Relaxed structures: GeBiSbTe4

One point defect at a time was put into GeBiSbTe4: Bi-on-Te antisite (next to 1 Bi, 1 Ge and 2 Sb); Te interstitial. The perfect cell has 28 atoms. Its lattice was held, and the atoms relaxed.

GeBiSbTe4 (P2), relaxed in r2SCAN (our DFT code):
{"group": "P2", "cell": {"a": 7.382, "b": 9.23, "c": 7.395, "beta": 109.43}, "sites": [["Bi", "1b", 0, 0.283, 0.5], ["Bi", "1d", 0.5, 0.0267, 0.5], ["Ge", "1a", 0, 0.0321, 0], ["Ge", "1d", 0.5, 0.5279, 0.5], ["Sb", "1a", 0, 0.5281, 0], ["Sb", "1c", 0.5, 0.7792, 0], ["Te", "2e", 0.2274, 0.9651, 0.7404], ["Te", "2e", 0.2482, 0.2376, 0.2256], ["Te", "2e", 0.2511, 0.7314, 0.2656], ["Te", "2e", 0.2745, 0.4774, 0.7667]]}

GeBiSbTe4 (P2), relaxed in PBEsol (our DFT code):
{"group": "P2", "cell": {"a": 7.273, "b": 8.878, "c": 7.297, "beta": 109.03}, "sites": [["Bi", "1b", 0, 0.275, 0.5], ["Bi", "1d", 0.5, 0.0239, 0.5], ["Ge", "1a", 0, 0.0294, 0], ["Ge", "1d", 0.5, 0.5258, 0.5], ["Sb", "1a", 0, 0.5235, 0], ["Sb", "1c", 0.5, 0.7735, 0], ["Te", "2e", 0.2142, 0.9615, 0.7299], ["Te", "2e", 0.2477, 0.7407, 0.2666], ["Te", "2e", 0.2526, 0.2474, 0.2224], ["Te", "2e", 0.2843, 0.4748, 0.7741]]}

GeBiSbTe4 (P2), relaxed in LDA (CP2K):
{"group": "P2", "cell": {"a": 7.231, "b": 8.923, "c": 7.264, "beta": 109.03}, "sites": [["Bi", "1b", 0, 0.2758, 0.5], ["Bi", "1d", 0.5, 0.0241, 0.5], ["Ge", "1a", 0, 0.0346, 0], ["Ge", "1d", 0.5, 0.5307, 0.5], ["Sb", "1a", 0, 0.5234, 0], ["Sb", "1c", 0.5, 0.775, 0], ["Te", "2e", 0.2114, 0.959, 0.7281], ["Te", "2e", 0.2457, 0.7408, 0.2676], ["Te", "2e", 0.2547, 0.2471, 0.2224], ["Te", "2e", 0.2866, 0.4714, 0.775]]}

A neutral Bi-on-Te antisite (next to 1 Bi, 1 Ge and 2 Sb) in GeBiSbTe4 (P2), 28-atom cell, relaxed in r2SCAN (our DFT code):
28
Lattice="4.958 0 6.9482 0 9.2299 0 -9.8061 0 7.0253" pbc="T T T"
Te -2.405 9.005 1.734
Te -2.57 4.56 1.841
Te 1.073 6.748 1.899
Ge -4.783 4.895 3.427
Bi -1.233 2.514 3.534
Ge 2.501 5.001 3.503
Te -3.749 6.88 5.143
Te -0.23 8.82 5.088
Te -3.76 2.118 5.406
Te 3.679 2.12 5.371
Te -7.265 4.44 5.403
Bi 0.428 4.032 5.741
Sb -2.229 4.848 6.845
Ge -2.324 0.279 6.884
Sb -9.615 4.856 6.929
Sb 1.202 7.148 6.92
Ge -9.688 0.257 6.99
Sb -6.133 7.234 6.96
Te -1.175 2.272 8.477
Te -8.594 2.219 8.623
Te -5.22 4.498 8.833
Te -1.269 6.691 8.826
Te -4.745 8.943 8.801
Bi -7.226 0.191 10.39
Bi 0.139 0.193 10.363
Bi -3.699 2.627 10.452
Te -6.1 6.87 12.2
Te -2.605 8.963 12.176

A neutral Bi-on-Te antisite (next to 1 Bi, 1 Ge and 2 Sb) in GeBiSbTe4 (P2), 28-atom cell, relaxed in PBEsol (our DFT code):
28
Lattice="4.9076 0 6.889 0 8.8783 0 -9.6387 0 6.9172" pbc="T T T"
Te -2.289 8.711 1.765
Te 1.059 6.569 1.854
Bi -1.173 2.386 3.533
Te -0.275 8.42 4.914
Te -3.637 6.616 5.073
Te 3.59 2.155 5.342
Te -3.737 2.189 5.38
Te -7.03 4.173 5.378
Bi 0.56 3.866 5.777
Ge -2.342 0.24 6.805
Sb -9.496 4.604 6.821
Sb -2.209 4.645 6.774
Ge -9.577 0.242 6.908
Sb -6.045 6.881 6.877
Sb 1.229 6.861 6.859
Te -1.095 2.218 8.385
Te -8.406 2.221 8.497
Te -5.049 4.341 8.629
Te 2.382 4.395 8.626
Te -1.246 6.572 8.726
Te -4.583 8.571 8.728
Bi -7.131 0.151 10.292
Bi 0.126 0.198 10.307
Bi -3.582 2.439 10.324
Ge 0.125 4.681 10.256
Ge -7.158 4.757 10.348
Te -2.588 8.546 11.923
Te -5.935 6.651 12.021

A neutral Bi-on-Te antisite (next to 1 Bi, 1 Ge and 2 Sb) in GeBiSbTe4 (P2), 28-atom cell, relaxed in LDA (CP2K):
28
Lattice="4.8774 0 6.8566 0 8.923 0 -9.5842 0 6.8881" pbc="T T T"
Te -2.264 8.706 1.77
Te 1.04 6.594 1.853
Bi -1.165 2.404 3.513
Te -0.278 8.452 4.883
Te -3.597 6.66 5.034
Te 3.555 2.157 5.315
Te -3.727 2.189 5.36
Te -6.976 4.164 5.361
Bi 0.534 3.88 5.714
Sb -2.191 4.675 6.739
Ge -2.328 0.29 6.791
Sb -9.441 4.628 6.794
Sb -5.998 6.928 6.844
Sb 1.231 6.902 6.819
Ge -9.543 0.285 6.892
Te -1.077 2.233 8.35
Te -8.35 2.225 8.454
Te -5.06 4.322 8.584
Te 2.366 4.399 8.592
Te -1.245 6.591 8.69
Te -4.531 8.585 8.703
Bi -7.092 0.155 10.248
Ge 0.129 4.741 10.218
Bi 0.108 0.205 10.271
Bi -3.566 2.464 10.28
Ge -7.128 4.827 10.316
Te -5.882 6.688 11.949
Te -2.586 8.574 11.863

A neutral Te interstitial in GeBiSbTe4 (P2), 28-atom cell, relaxed in r2SCAN (our DFT code):
29
Lattice="4.958 0 6.9482 0 9.2299 0 -9.8061 0 7.0253" pbc="T T T"
Te 1.184 6.708 1.737
Te -2.241 8.818 1.836
Bi -4.704 0.05 3.475
Bi 2.28 0.05 3.512
Bi -1.212 2.414 3.493
Ge -4.901 4.871 3.661
Te 3.575 6.797 5.133
Te -7.287 4.708 5.23
Te -3.608 6.708 5.25
Te -0.183 8.818 5.151
Te 3.612 2.177 5.266
Te 0.167 4.296 5.307
Te -3.661 2.266 5.482
Sb -2.198 4.599 6.839
Ge 4.895 0.359 6.875
Sb -6.115 6.872 7.006
Sb 1.267 7.152 6.967
Ge -2.361 0.359 7.06
Sb 4.732 4.599 7.096
Te -8.569 2.266 8.53
Te 2.367 4.296 8.628
Te -1.078 2.177 8.669
Te -4.797 9.194 8.701
Te -4.943 4.708 8.782
Te -1.041 6.797 8.801
Ge -7.329 4.871 10.351
Bi -3.636 2.299 10.48
Te -3.636 6.984 10.48
Te -2.476 9.194 12.259

A neutral Te interstitial in GeBiSbTe4 (P2), 28-atom cell, relaxed in PBEsol (our DFT code):
29
Lattice="4.9076 0 6.889 0 8.8783 0 -9.6387 0 6.9172" pbc="T T T"
Te 1.158 6.576 1.767
Te -2.111 8.458 1.9
Ge 2.358 4.615 3.337
Bi -4.676 0.085 3.432
Bi 2.311 0.085 3.471
Bi -1.183 2.349 3.452
Ge -4.724 4.615 3.566
Te -0.255 8.458 5.003
Te -3.523 6.576 5.136
Te 3.586 6.579 5.123
Te -7.158 4.399 5.217
Te 3.57 2.204 5.287
Te 0.291 4.135 5.326
Te -7.28 8.804 5.251
Te -3.664 2.228 5.389
Sb -2.205 4.47 6.799
Ge -2.271 0.273 6.933
Ge 4.813 0.273 6.86
Sb -6.002 6.603 6.91
Sb 1.271 6.868 6.896
Sb 4.747 4.47 6.993
Te -8.341 2.228 8.431
Te -1.028 2.204 8.505
Te 2.251 4.135 8.466
Te -4.847 4.399 8.603
Te -4.725 8.804 8.569
Te -1.044 6.579 8.67
Bi -3.548 2.184 10.355
Te -3.548 6.592 10.355

A neutral Te interstitial in GeBiSbTe4 (P2), 28-atom cell, relaxed in LDA (CP2K):
29
Lattice="4.8774 0 6.8566 0 8.923 0 -9.5842 0 6.8881" pbc="T T T"
Te 1.139 6.6 1.765
Te -2.089 8.494 1.906
Ge 2.322 4.675 3.342
Bi -4.662 0.079 3.426
Bi 2.308 0.079 3.447
Bi -1.177 2.377 3.436
Ge -4.675 4.675 3.531
Te -0.265 8.494 4.966
Te -3.492 6.6 5.107
Te 3.557 6.6 5.105
Te -7.116 4.419 5.184
Te -7.242 8.85 5.237
Te 3.539 2.204 5.257
Te 0.299 4.12 5.319
Te -3.653 2.227 5.362
Ge 4.773 0.315 6.835
Sb -2.211 4.485 6.781
Ge -2.249 0.315 6.894
Sb 4.735 4.485 6.948
Sb -5.969 6.628 6.88
Sb 1.262 6.938 6.864
Te -8.285 2.227 8.398
Te 2.225 4.12 8.41
Te -1.015 2.204 8.472
Te -4.696 8.85 8.524
Te -4.821 4.419 8.576
Te -1.033 6.6 8.624
Bi -3.53 2.189 10.309
Te -3.53 6.633 10.309
